EuSmCo10 (Pmmm)

The starting structure is that of SmYCo10 (Pmmm), with Y replaced by Eu.

VASP relaxed the atoms and the lattice in PBE+U, with PBE PAW potentials (Co, Sm_3, Eu), a 520 eV cutoff, Gaussian smearing of 0.1 eV, U = 6 eV on Eu f and 7×5×3 k-points along the computed cell's own vectors. The spins are collinear and spin–orbit coupling is left out, so no moment has an orbital part. An atom's moment is the part within a sphere round it, so the atoms' moments needn't add up to the cell's. In a test, such moments on V to Ni lay typically 0.2 to 0.4 μB from measured ordered moments.

Computing times, on virtual CPUs of a shared Intel Xeon server
Method | k-points | Work | Runs | Total CPU time
PBE+U (VASP) | 7×5×3 | 1 cell of 12 atoms, relaxed | 4 | 8.7 h
A total includes any relaxation, mostly from another method's geometry, and further runs for band edges, spin states, other properties or references, whose cells and meshes can differ.

The 4f electrons of Sm are frozen in the core, as in Sm³⁺, so no computed moment includes theirs. By Hund's rules the free ion has 0.71 μB, from spin and orbit together, and a crystal's field can lower that. The PBE+U formation energy is against the pure elements, each relaxed by the same method, and has no fitted corrections. In a test on known compounds, such values lay typically 0.05 eV per atom from measured enthalpies, and over 0.18 in one case of ten.

The crystal is orthorhombic, Pmmm (No. 47), with a = 3.923 Å, b = 5.013 Å, c = 8.691 Å. These and the sites are of the conventional cell, and the computed one has 12 atoms.

Element | Site | Position | Spin moment in PBE+U, without the 4f electrons of Sm (μB)
Co | 2r | 0, 1/2, 0.3318 | 1.65
Co | 2q | 0, 0, 0.1661 | 1.62
Co | 1h | 1/2, 1/2, 1/2 | 1.64
Co | 1b | 1/2, 0, 0 | 1.57
Co | 4v | 1/2, 0.2518, 0.2472 | 1.60
Sm | 1e | 0, 1/2, 0 | −0.25
Eu | 1c | 0, 0, 1/2 | −6.71

Property | Method and value
Net spin moment of the 12-atom cell, without the 4f electrons of Sm | PBE+U gives 8.22 μB
Formation energy | PBE+U gives 0.024 eV/atom
Volume | PBE+U gives 14.24 Å³ per atom

In PBE+U the state given has antiparallel spins that don't cancel, and no gap or one of under 0.1 eV. Its spins started with sizes of 2.5 μB on Co and 7 μB on Eu. The crystal was first relaxed from a start with the spin of Eu opposed to those of the 3d metals, and one other pattern of signs was then tried at that geometry. That ended with much the same moments as the first. An order that wasn't tried may lie lower. The relaxation kept the symmetry of the atoms and their starting spins. Any distortions of under 0.02 Å were then averaged out.

As the formation energy is positive, the crystal is unstable against its elements in this method.